Computed properties of TiCrN2 (P4/mmm)

TiCrN2 was derived from TiN (Fm-3m) by making a 1 + 1 superlattice of Ti and Cr (001) planes.

How was it computed?
We optimised the atoms and lattice with plane-wave PBEsol in our DFT code, keeping the symmetry. We then ran PBE (VASP) on the result. For comparison we relaxed it with the machine-learned potential MACE-MPA-0 and r2SCAN (VASP).

Computing times, on virtual CPUs of a shared Intel Xeon (Granite Rapids) server
Method | k-points | One run
PBEsol (our DFT code) | 13×13×9 | 78 s on 1 CPU
PBE (VASP) | 13×13×9 | not given
r2SCAN (VASP) | 13×13×9 | not given
MACE-MPA-0 | n/a | under 1 s on 1 CPU
One run is the wall time to compute the 4-atom cell from scratch, at fixed geometry with those k-points, plus any analysis of its bands, orbitals and charges, which differs between methods.

The density of states is a broadened average over interpolated bands, and can be 20% or more from the value at the Fermi level itself. Bulk TiCrN2 (1 + 1 superlattice) was computed with parallel spins. At its relaxed geometry under PBEsol, the lower of two antiparallel starts ends within 15 meV per magnetic atom, so the true order is left open.

What does the calculation predict?
Formation energy (eV/atom): PBEsol gives −1.225, MACE-MPA-0 gives −1.077, r2SCAN gives −1.387
Spin moment per atom (μB): PBEsol gives 0.59, r2SCAN gives 0.63, PBE gives 0.60
Volume per atom (Å³): PBEsol gives 8.92, MACE-MPA-0 gives 8.82, r2SCAN gives 9.27
Bulk modulus (GPa): MACE-MPA-0 gives 210
Density of states within 0.4 eV of E_F (states/eV per atom): PBEsol gives 0.47, r2SCAN gives 0.30, PBE gives 0.41

It has no band gap in PBEsol, and the states at the Fermi level are mainly Cr d and Ti d.

What is known of its stability?
At 0 K, MACE-MPA-0 finds it unstable, with imaginary vibration in a supercell of 32 atoms (down to 29i cm⁻¹).

Where are the atoms?
Tetragonal, P4/mmm (No. 123), with a = 2.939 Å, c = 4.130 Å
N 1c (1/2, 1/2, 0), 1b (0, 0, 1/2)
Cr 1a (0, 0, 0)
Ti 1d (1/2, 1/2, 1/2)